Relaxed structures from a DFT study of Sb on Zr's site in Pb2ZrTiO6 (R3m)

They can include metastable forms and reference structures, such as a clean host or a free molecule. Learned potentials proposed many of the starting structures, and made any amorphous part.

A periodic cell (36 O, 12 Pb, 1 Sb, 6 Ti and 5 Zr atoms, net moment 1 μB), relaxed in HSE06:
60
Lattice="5.7339 -6.621 -4.7477 -2.867 8.2762 -4.7477 5.7339 6.621 4.7477" pbc="T T T"
O 4.319 2.396 -7.699
Ti 2.803 1.626 -6.231
O 5.795 -1.702 -5.277
O 4.329 0.83 -5.346
O 2.96 3.312 -5.347
O 1.376 5.785 -5.266
O 7.108 5.767 -5.277
O 4.265 5.854 -5.345
Pb 5.728 3.324 -4.779
Zr 5.669 0.001 -3.88
Zr 2.85 4.946 -3.904
Zr 8.607 5.001 -3.869
O 4.196 -0.913 -2.86
O 7.239 -0.816 -2.898
O 5.782 1.761 -2.913
O 1.433 3.996 -2.859
O 7.162 4.038 -2.875
O 4.47 4.176 -2.933
O 2.974 6.691 -2.891
O 8.648 6.726 -2.862
O 1.489 8.942 -2.876
O 4.229 9.064 -2.89
O 7.307 9.077 -2.857
Pb 5.912 -3.326 -2.458
Pb 2.694 1.698 -2.454
Pb 8.441 1.666 -2.457
Pb 5.564 6.542 -2.479
Pb -0.031 6.814 -2.464
Ti 2.926 -1.663 -1.503
Ti 8.652 -1.645 -1.48
Ti 5.74 3.319 -1.515
Ti -0.074 3.351 -1.498
Ti 2.863 8.298 -1.484
O 4.297 2.534 -0.676
O 2.798 -0.03 -0.591
O 8.565 -0.008 -0.559
O 1.381 2.397 -0.584
O 7.148 2.47 -0.573
O 10.019 2.512 -0.563
O 5.791 4.976 -0.602
O 1.472 7.43 -0.572
O 4.305 7.428 -0.587
O 2.92 9.909 -0.57
O 4.269 12.42 -0.593
O 7.222 7.483 -0.512
Pb 0.123 0.045 -0.058
Pb 5.834 -0.027 -0.02
Pb 2.729 5.01 -0.033
Pb 8.5 4.958 -0.023
Pb 5.707 9.922 0.004
Sb 2.92 1.678 0.83
Zr 8.664 1.633 0.876
Zr 5.667 6.603 0.872
O 7.201 5.722 1.845
O 2.679 3.396 1.87
O 8.487 3.393 1.87
O 4.202 5.679 1.886
O 5.739 8.347 1.859
O 4.429 10.722 1.865
Pb 5.935 3.348 2.302

A periodic cell (36 O, 12 Pb, 1 Sb, 6 Ti and 5 Zr atoms, charge -1), relaxed in HSE06:
60
Lattice="5.7339 -6.621 -4.7477 -2.867 8.2762 -4.7477 5.7339 6.621 4.7477" pbc="T T T"
O 4.275 2.436 -7.68
Ti 2.829 1.652 -6.232
O 4.397 0.889 -5.35
O 3.012 3.342 -5.353
O 5.733 -1.658 -5.337
O 1.367 5.752 -5.281
O 4.161 6.02 -5.299
O 7.076 5.835 -5.207
Pb 5.75 3.314 -4.812
Pb 3.07 8.149 -4.817
Zr 5.66 -0.007 -3.876
Zr 2.847 4.948 -3.913
Zr 8.621 5.046 -3.912
O 4.542 4.277 -3.017
O 7.173 -0.954 -2.916
O 4.169 -0.915 -2.868
O 5.856 1.75 -2.93
O 1.436 3.998 -2.859
O 7.219 4.05 -2.897
O 2.935 6.696 -2.891
O 4.185 9.081 -2.889
O 8.72 6.721 -2.822
O 7.286 9.063 -2.834
Pb 5.926 -3.283 -2.457
O 8.368 -3.321 -2.52
Pb 8.462 1.749 -2.484
Pb 5.6 6.512 -2.512
O 1.364 8.87 -2.512
Pb -0.056 6.687 -2.433
Pb 2.768 1.729 -2.308
Ti 5.789 3.358 -1.563
Ti 2.926 -1.69 -1.543
Ti 8.659 -1.655 -1.5
Ti -0.092 3.337 -1.513
Ti 2.868 8.29 -1.461
O 4.312 2.689 -0.908
O 2.659 -0.134 -0.67
O 4.263 12.324 -0.651
O 8.441 0.029 -0.588
O 1.231 2.402 -0.646
O 7.161 2.532 -0.551
O 9.953 2.528 -0.59
O 5.866 5.032 -0.646
O 4.333 7.352 -0.619
O 1.591 7.253 -0.459
O 7.269 7.498 -0.481
O 2.948 9.838 -0.481
Pb 0.266 0.14 -0.096
Pb 8.465 4.916 -0.094
Pb 2.705 5.138 -0.105
Pb 5.691 9.935 -0.009
Zr 8.674 1.593 0.855
Zr 5.67 6.616 0.85
Sb 3.024 1.689 1.087
O 8.464 3.355 1.833
O 7.127 5.6 1.814
O 5.638 8.347 1.834
O 4.441 10.763 1.814
O 4.158 5.669 1.854
Pb 6.044 3.364 2.189

A periodic cell (36 O, 12 Pb, 1 Sb, 6 Ti and 5 Zr atoms, net moment 1 μB), relaxed in HSE06:
60
Lattice="5.7339 -6.621 -4.7477 -2.867 8.2762 -4.7477 5.7339 6.621 4.7477" pbc="T T T"
O 4.273 2.489 -7.726
Ti 2.822 1.627 -6.206
O 4.31 0.851 -5.356
O 5.722 -1.675 -5.323
O 2.876 3.294 -5.321
O 7.097 5.745 -5.295
O 1.467 5.786 -5.295
O 4.314 5.759 -5.335
Pb 5.741 3.355 -4.784
Pb -2.795 8.26 -4.756
Pb 2.907 -1.667 -4.734
Pb 0.021 3.353 -4.724
Zr 5.772 0.014 -3.877
Zr 2.858 4.97 -3.864
Zr 8.621 4.99 -3.87
O 1.408 9.059 -2.975
O 7.251 -0.913 -2.88
O 4.215 -0.801 -2.925
O 5.7 1.757 -2.869
O 1.332 4.085 -2.872
O 4.394 4.12 -2.861
O 2.86 6.735 -2.883
O 8.574 6.732 -2.857
O 7.253 9.046 -2.851
O 4.178 9.062 -2.865
O 7.075 4.071 -2.843
Pb 2.915 1.577 -2.48
Pb 5.817 -3.342 -2.414
Pb 8.634 1.778 -2.417
Pb 5.743 6.547 -2.42
Pb 0.041 6.757 -2.445
Ti 2.908 -1.696 -1.545
Ti 8.601 -1.611 -1.46
Ti 0.005 3.334 -1.478
Ti 5.755 3.315 -1.504
Ti 2.926 8.266 -1.465
O 7.148 2.47 -0.581
O 10.044 2.465 -0.569
O 5.729 4.963 -0.577
O 1.43 7.447 -0.612
O 4.288 7.454 -0.551
O 2.817 9.889 -0.554
O 8.586 -0.039 -0.542
O 2.836 0.171 -0.543
O 1.467 2.51 -0.521
O 4.252 2.496 -0.527
O 7.185 7.446 -0.535
O 4.197 12.385 -0.519
Pb 5.694 -0.002 -0.007
Pb 2.868 4.933 -0.006
Sb 2.865 1.673 0.754
Zr 8.613 1.627 0.9
Zr 5.721 6.607 0.918
O 2.836 3.321 1.774
O 8.564 3.367 1.848
O 4.22 5.684 1.892
O 7.236 5.75 1.882
O 5.741 8.355 1.891
O 4.342 10.642 1.903
Pb 5.772 3.318 2.367

A periodic cell (36 O, 12 Pb, 1 Sb, 6 Ti and 5 Zr atoms, charge +1), relaxed in DD-RSH-CAM:
60
Lattice="5.7339 -6.621 -4.7477 -2.867 8.2762 -4.7477 5.7339 6.621 4.7477" pbc="T T T"
O 4.287 2.477 -7.761
Ti 2.815 1.625 -6.211
O 5.745 -1.688 -5.318
O 4.29 0.841 -5.346
O 2.875 3.294 -5.342
O 1.409 5.823 -5.305
O 4.324 5.77 -5.339
O 7.137 5.769 -5.323
Pb 5.729 3.316 -4.772
Pb 2.884 -1.631 -4.703
Pb 0.014 3.308 -4.705
Zr 2.867 4.976 -3.858
Zr 8.606 4.979 -3.857
Zr 5.752 0 -3.847
O 1.427 9.087 -3.012
O 7.256 -0.912 -2.868
O 4.205 -0.847 -2.873
O 5.725 1.753 -2.871
O 1.358 4.063 -2.876
O 4.38 4.089 -2.871
O 2.871 6.736 -2.874
O 8.6 6.731 -2.876
O 7.256 9.049 -2.862
O 4.196 9.069 -2.86
O 7.083 4.081 -2.846
Pb 2.88 1.651 -2.498
Pb 5.851 -3.347 -2.409
Pb 8.612 1.741 -2.376
Pb 5.724 6.585 -2.389
Pb 0.016 6.733 -2.404
Pb 2.797 11.547 -2.394
Ti 2.873 -1.7 -1.485
Ti -0.015 3.335 -1.49
Ti 5.758 3.321 -1.506
Ti 2.92 8.252 -1.456
Ti 8.604 -1.591 -1.449
O 2.856 0.077 -0.574
O 1.488 2.445 -0.57
O 4.236 2.441 -0.573
O 7.143 2.489 -0.567
O 10.052 2.485 -0.561
O 5.711 4.942 -0.579
O 7.183 7.438 -0.554
O 1.438 7.47 -0.594
O 4.286 7.458 -0.554
O 2.848 9.917 -0.581
O 4.317 12.425 -0.551
O 8.594 -0.02 -0.542
Pb 0.014 0.012 0.006
Pb 5.726 0.019 0.01
Pb 2.857 4.929 0.014
Sb 2.864 1.643 0.713
Zr 8.606 1.669 0.932
Zr 5.72 6.592 0.938
O 2.852 3.297 1.732
O 8.602 3.422 1.909
O 4.204 5.69 1.893
O 7.248 5.746 1.889
O 5.731 8.355 1.886
O 4.368 10.673 1.898

A periodic cell (36 O, 12 Pb, 1 Sb, 6 Ti and 5 Zr atoms, net moment 1 μB), relaxed in DD-RSH-CAM:
60
Lattice="5.7339 -6.621 -4.7477 -2.867 8.2762 -4.7477 5.7339 6.621 4.7477" pbc="T T T"
O 4.306 2.443 -7.691
Ti 2.79 1.629 -6.221
O 4.328 0.842 -5.351
O 4.3 5.824 -5.35
O 5.745 -1.672 -5.32
O 2.918 3.31 -5.349
O 1.421 5.802 -5.31
O 7.147 5.811 -5.305
Pb 5.745 3.33 -4.75
Pb 2.949 8.261 -4.732
Zr 5.668 0.004 -3.875
Zr 2.846 4.947 -3.903
Zr 8.615 5.007 -3.877
O 4.173 -0.895 -2.881
O 7.21 -0.874 -2.911
O 5.803 1.764 -2.919
O 1.391 4.035 -2.89
O 7.135 4.078 -2.913
O 4.445 4.158 -2.926
O 2.963 6.707 -2.91
O 8.685 6.74 -2.875
O 1.482 8.974 -2.873
O 4.213 9.08 -2.905
O 7.302 9.055 -2.865
Pb 5.568 6.526 -2.456
Pb 5.908 -3.314 -2.422
Pb 2.714 1.703 -2.381
Pb 8.466 1.696 -2.425
Pb -0.042 6.759 -2.407
Ti 2.93 -1.674 -1.508
Ti 8.66 -1.629 -1.47
Ti 5.745 3.322 -1.518
Ti -0.074 3.351 -1.491
Ti 2.866 8.288 -1.471
O 4.346 2.525 -0.686
O 2.766 -0.066 -0.625
O 8.561 -0.005 -0.577
O 1.375 2.46 -0.616
O 7.182 2.5 -0.594
O 10.026 2.489 -0.573
O 5.769 4.988 -0.623
O 1.474 7.415 -0.59
O 4.303 7.426 -0.604
O 2.896 9.896 -0.576
O 4.295 12.374 -0.603
O 7.218 7.465 -0.529
Pb 0.121 0.048 -0.018
Pb 2.734 4.995 0.006
Pb 8.504 4.954 0.008
Pb 5.724 9.903 0.032
Zr 8.664 1.632 0.881
Sb 2.923 1.673 0.895
Zr 5.671 6.594 0.879
O 7.175 5.681 1.835
O 5.74 8.343 1.844
O 2.745 3.367 1.874
O 8.519 3.384 1.854
O 4.168 5.698 1.86
O 4.4 10.696 1.86
Pb 5.94 3.335 2.323

A periodic cell (36 O, 12 Pb, 1 Sb, 6 Ti and 5 Zr atoms, charge -1), relaxed in DD-RSH-CAM:
60
Lattice="5.7339 -6.621 -4.7477 -2.867 8.2762 -4.7477 5.7339 6.621 4.7477" pbc="T T T"
O 4.278 2.452 -7.66
O 2.995 0.109 -7.584
Ti 2.827 1.651 -6.236
O 4.387 0.881 -5.354
O 2.986 3.34 -5.355
O 5.72 -1.656 -5.346
O 1.386 5.765 -5.306
O 4.176 6.007 -5.302
O 7.09 5.853 -5.222
Pb 5.753 3.315 -4.775
Pb 3.079 8.142 -4.792
Zr 5.649 -0.007 -3.877
Zr 2.838 4.94 -3.909
Zr 8.62 5.053 -3.913
O 5.859 1.758 -2.952
O 4.517 4.258 -3.007
O 4.16 -0.915 -2.877
O 7.163 -0.942 -2.922
O 1.399 4.029 -2.875
O 7.191 4.079 -2.923
O 2.941 6.697 -2.903
O 4.191 9.086 -2.895
O 7.294 9.064 -2.841
O 8.385 -3.298 -2.527
Pb 8.476 1.738 -2.456
Pb 5.599 6.505 -2.488
O 1.385 8.887 -2.521
Pb 5.923 -3.278 -2.426
Pb -0.049 6.673 -2.407
Pb 2.797 1.718 -2.252
Ti 2.928 -1.702 -1.552
Ti 5.798 3.358 -1.569
Ti 8.665 -1.655 -1.491
Ti -0.1 3.343 -1.523
Ti 2.868 8.289 -1.457
O 4.362 2.648 -0.896
O 2.649 -0.146 -0.702
O 1.22 2.407 -0.678
O 5.847 5.03 -0.656
O 4.273 12.315 -0.655
O 8.442 0.033 -0.589
O 7.185 2.55 -0.578
O 9.958 2.517 -0.597
O 4.326 7.349 -0.623
O 1.582 7.245 -0.487
O 7.261 7.486 -0.505
O 2.946 9.832 -0.487
Pb 0.286 0.152 -0.081
Pb 8.456 4.914 -0.079
Pb 2.694 5.145 -0.072
Pb 5.693 9.924 0.012
Zr 5.667 6.612 0.85
Zr 8.687 1.59 0.857
Sb 3.022 1.699 1.132
O 8.465 3.352 1.829
O 7.116 5.585 1.799
O 5.629 8.349 1.814
O 4.419 10.755 1.818
O 4.145 5.69 1.853
Pb 6.058 3.35 2.206

A periodic cell (36 O, 12 Pb, 1 Sb, 6 Ti and 5 Zr atoms, net moment 1 μB), relaxed in DD-RSH-CAM:
60
Lattice="5.7339 -6.621 -4.7477 -2.867 8.2762 -4.7477 5.7339 6.621 4.7477" pbc="T T T"
O 4.28 2.492 -7.744
Pb 2.946 4.935 -7.131
Ti 2.815 1.626 -6.205
O 4.306 0.854 -5.37
O 5.73 -1.68 -5.329
O 2.882 3.289 -5.33
O 7.096 5.743 -5.307
O 1.475 5.78 -5.295
O 4.322 5.758 -5.344
Pb 5.737 3.358 -4.764
Pb 2.907 -1.668 -4.708
Pb 0.019 3.347 -4.704
Pb -2.8 8.268 -4.739
Pb 2.828 8.278 -4.732
Zr 5.772 0.015 -3.873
Zr 2.853 4.974 -3.862
Zr 8.62 4.991 -3.862
O 1.406 9.069 -2.996
O 7.257 -0.911 -2.884
O 4.221 -0.803 -2.932
O 5.698 1.758 -2.873
O 1.334 4.079 -2.877
O 4.395 4.12 -2.87
O 2.858 6.737 -2.885
O 8.58 6.737 -2.863
O 7.262 9.047 -2.859
O 4.175 9.057 -2.866
O 7.069 4.07 -2.846
Pb 2.916 1.579 -2.47
Pb 8.634 1.784 -2.388
Pb 5.741 6.542 -2.393
Pb 0.037 6.768 -2.413
Pb 2.898 11.592 -2.357
Ti 2.905 -1.697 -1.542
Ti 8.604 -1.605 -1.458
Ti 0.007 3.336 -1.48
Ti 5.753 3.315 -1.508
Ti 2.93 8.263 -1.462
O 8.589 -0.037 -0.55
O 7.142 2.47 -0.591
O 10.046 2.471 -0.576
O 5.724 4.957 -0.587
O 4.286 7.449 -0.556
O 1.43 7.454 -0.619
O 2.819 9.885 -0.566
O 2.837 0.184 -0.546
O 1.469 2.507 -0.535
O 4.243 2.491 -0.546
O 7.184 7.443 -0.546
O 4.187 12.374 -0.517
Pb 2.868 4.928 0.012
Sb 2.864 1.676 0.742
Zr 8.611 1.624 0.908
Zr 5.723 6.603 0.926
O 2.836 3.316 1.751
O 8.569 3.366 1.837
O 4.216 5.683 1.889
O 7.239 5.75 1.878
O 5.74 8.355 1.883
O 4.346 10.645 1.899

A periodic cell (36 O, 12 Pb, 6 Ti and 6 Zr atoms), relaxed in HSE06:
60
Lattice="5.7339 -6.621 -4.7477 -2.867 8.2762 -4.7477 5.7339 6.621 4.7477" pbc="T T T"
O 4.265 2.442 -7.654
Ti 2.82 1.636 -6.227
O 5.747 -1.671 -5.308
O 4.329 0.837 -5.333
O 2.927 3.305 -5.324
O 1.402 5.804 -5.274
O 4.292 5.822 -5.326
O 7.139 5.802 -5.282
Pb 3.01 8.232 -4.765
Pb 5.721 3.313 -4.745
Zr 5.681 0.001 -3.86
Zr 2.854 4.948 -3.885
Zr 8.599 4.98 -3.859
O 4.176 -0.892 -2.861
O 7.21 -0.868 -2.892
O 5.741 1.757 -2.878
O 1.391 4.039 -2.86
O 4.419 4.124 -2.885
O 7.12 4.062 -2.871
O 2.974 6.697 -2.886
O 8.676 6.717 -2.855
O 1.525 9.001 -2.851
O 4.237 9.063 -2.877
O 7.282 9.042 -2.84
Pb 5.953 -3.336 -2.444
Pb 2.751 1.696 -2.427
Pb 8.524 1.683 -2.408
Pb 5.587 6.56 -2.433
Pb -0.064 6.712 -2.416
Ti 8.668 -1.66 -1.482
Ti 2.932 -1.643 -1.475
Ti -0.023 3.324 -1.474
Ti 5.723 3.298 -1.481
Ti 2.847 8.305 -1.487
O 2.813 -0.005 -0.572
O 8.532 -0.001 -0.563
O 1.408 2.466 -0.566
O 4.299 2.491 -0.575
O 7.151 2.482 -0.567
O 10.026 2.489 -0.564
O 5.754 4.961 -0.578
O 1.475 7.422 -0.559
O 4.308 7.427 -0.575
O 2.913 9.913 -0.562
O 4.299 12.411 -0.576
O 7.218 7.453 -0.517
Pb 0.14 0.022 -0.008
Pb 2.777 5.038 -0.011
Pb 8.528 4.951 0.001
Pb 5.702 9.936 0.015
Zr 8.667 1.626 0.897
Zr 2.954 1.67 0.88
Zr 5.694 6.62 0.881
O 2.775 3.403 1.887
O 8.502 3.389 1.875
O 4.186 5.728 1.889
O 7.193 5.708 1.871
O 5.749 8.356 1.881
O 4.398 10.701 1.868
Pb 5.956 3.36 2.301

A periodic cell (36 O, 12 Pb, 6 Ti and 6 Zr atoms), relaxed in DD-RSH-CAM:
60
Lattice="5.7339 -6.621 -4.7477 -2.867 8.2762 -4.7477 5.7339 6.621 4.7477" pbc="T T T"
O 4.269 2.449 -7.66
Ti 2.82 1.636 -6.223
O 5.741 -1.674 -5.316
O 4.324 0.832 -5.34
O 2.92 3.302 -5.331
O 1.411 5.81 -5.29
O 4.306 5.801 -5.335
O 7.147 5.803 -5.29
Pb 5.729 3.311 -4.715
Pb 3.011 8.235 -4.747
Pb -2.725 8.292 -4.733
Zr 5.682 0.001 -3.852
Zr 2.849 4.946 -3.876
Zr 8.605 4.979 -3.852
O 4.172 -0.889 -2.867
O 7.208 -0.876 -2.901
O 5.742 1.757 -2.882
O 1.378 4.042 -2.869
O 4.411 4.113 -2.888
O 7.111 4.07 -2.882
O 2.974 6.701 -2.894
O 8.685 6.722 -2.867
O 1.535 9.006 -2.859
O 4.241 9.059 -2.887
O 7.29 9.039 -2.849
Pb 5.953 -3.35 -2.422
Pb 2.763 1.694 -2.4
Pb 8.545 1.674 -2.379
Pb 5.601 6.555 -2.408
Pb -0.053 6.7 -2.388
Ti 8.675 -1.668 -1.478
Ti 2.938 -1.646 -1.477
Ti -0.02 3.327 -1.477
Ti 5.724 3.295 -1.484
Ti 2.85 8.301 -1.484
O 2.813 -0.009 -0.581
O 8.541 -0.007 -0.575
O 1.409 2.473 -0.579
O 4.301 2.487 -0.584
O 7.15 2.487 -0.58
O 10.034 2.485 -0.57
O 5.745 4.952 -0.589
O 1.47 7.431 -0.573
O 4.306 7.43 -0.59
O 2.914 9.91 -0.571
O 4.313 12.413 -0.579
O 7.215 7.449 -0.534
Pb 2.781 5.029 0.014
Pb 8.531 4.95 0.026
Pb 5.707 9.93 0.035
Zr 8.677 1.624 0.899
Zr 2.959 1.664 0.884
Zr 5.691 6.616 0.884
O 2.785 3.403 1.88
O 8.513 3.386 1.867
O 4.175 5.737 1.885
O 7.193 5.709 1.86
O 5.747 8.358 1.87
O 4.4 10.702 1.865
Pb 5.966 3.349 2.332

A periodic cell (36 O, 12 Pb, 1 Sb, 6 Ti and 5 Zr atoms, net moment 1 μB), relaxed in HSE06:
60
Lattice="5.7339 -6.621 -4.7477 -2.867 8.2762 -4.7477 5.7339 6.621 4.7477" pbc="T T T"
O 4.287 2.465 -7.722
Ti 2.825 1.626 -6.208
O 4.306 5.754 -5.356
O 5.755 -1.608 -5.302
O 4.295 0.85 -5.324
O 2.892 3.298 -5.349
O 1.402 5.797 -5.304
O 7.128 5.77 -5.33
Pb 5.757 3.286 -4.777
Pb 2.906 -1.65 -4.716
Pb 0.005 3.359 -4.736
Zr 2.888 4.988 -3.885
Zr 8.584 5.015 -3.884
Zr 5.742 -0.005 -3.847
O 1.429 9.077 -2.981
O 4.212 -0.882 -2.867
O 7.245 -0.931 -2.874
O 5.729 1.762 -2.871
O 1.409 4.039 -2.925
O 4.376 4.088 -2.868
O 2.863 6.731 -2.871
O 8.581 6.739 -2.861
O 4.16 9.065 -2.861
O 7.076 4.098 -2.843
O 7.246 9.04 -2.839
Pb 2.805 1.745 -2.494
Pb 5.883 -3.345 -2.448
Pb 8.653 1.806 -2.382
Pb 5.753 6.584 -2.414
Pb 0.031 6.723 -2.4
Ti 2.889 -1.668 -1.474
Ti 8.607 -1.594 -1.461
Ti 5.742 3.311 -1.505
Ti -0.023 3.362 -1.543
Ti 2.923 8.27 -1.461
O 5.709 4.957 -0.581
O 1.421 7.494 -0.587
O 4.287 7.466 -0.552
O 2.833 9.939 -0.591
O 4.301 12.427 -0.561
O 8.551 -0.06 -0.508
O 2.889 0.024 -0.527
O 1.554 2.37 -0.538
O 4.271 2.432 -0.538
O 9.939 2.408 -0.513
O 7.102 2.472 -0.546
O 7.181 7.437 -0.542
Pb 5.741 0.041 -0.014
Pb 0.01 0.096 -0.016
Pb 2.823 4.926 -0.009
Sb 2.877 1.631 0.741
Zr 8.614 1.673 0.922
Zr 5.717 6.585 0.918
O 2.834 3.296 1.753
O 4.304 10.673 1.844
O 8.555 3.418 1.913
O 4.2 5.689 1.893
O 7.242 5.759 1.896
O 5.728 8.339 1.882
Pb 5.73 3.288 2.326

A periodic cell (36 O, 12 Pb, 1 Sb, 6 Ti and 5 Zr atoms, net moment 1 μB), relaxed in DD-RSH-CAM:
60
Lattice="5.7339 -6.621 -4.7477 -2.867 8.2762 -4.7477 5.7339 6.621 4.7477" pbc="T T T"
O 4.294 2.469 -7.741
Ti 2.818 1.621 -6.206
O 2.896 3.296 -5.361
O 4.313 5.754 -5.364
O 5.752 -1.602 -5.305
O 4.293 0.857 -5.334
O 1.402 5.799 -5.312
O 7.132 5.777 -5.338
Pb 5.759 3.276 -4.763
Pb 5.748 -6.532 -4.739
Pb 2.901 -1.651 -4.694
Pb 0.002 3.362 -4.711
Zr 2.89 4.99 -3.881
Zr 8.58 5.016 -3.878
Zr 5.742 -0.016 -3.844
O 1.429 9.079 -3.004
O 4.205 -0.878 -2.872
O 7.25 -0.928 -2.876
O 5.732 1.762 -2.883
O 1.41 4.046 -2.936
O 4.376 4.084 -2.873
O 2.869 6.732 -2.876
O 8.582 6.743 -2.867
O 4.159 9.064 -2.861
O 7.074 4.098 -2.85
O 7.253 9.041 -2.843
Pb 2.815 1.739 -2.475
Pb 5.89 -3.359 -2.421
Pb 8.629 1.794 -2.351
Pb 5.739 6.581 -2.382
Pb 0.026 6.721 -2.375
Ti 2.891 -1.669 -1.473
Ti 8.61 -1.591 -1.457
Ti 5.739 3.314 -1.511
Ti -0.023 3.361 -1.545
Ti 2.925 8.268 -1.462
O 4.269 2.428 -0.556
O 7.097 2.475 -0.555
O 5.703 4.95 -0.587
O 7.178 7.436 -0.551
O 1.421 7.501 -0.599
O 4.286 7.463 -0.559
O 2.832 9.937 -0.602
O 4.302 12.428 -0.569
O 8.554 -0.057 -0.516
O 2.89 0.027 -0.541
O 1.564 2.367 -0.546
O 9.928 2.416 -0.507
Pb 5.737 0.042 0.006
Pb 2.828 4.921 0.015
Sb 2.88 1.631 0.729
Zr 8.619 1.673 0.933
Zr 5.715 6.589 0.926
O 2.837 3.291 1.735
O 4.305 10.683 1.831
O 8.555 3.424 1.908
O 4.197 5.689 1.889
O 7.238 5.757 1.888
O 5.729 8.341 1.877
Pb 5.731 3.293 2.349
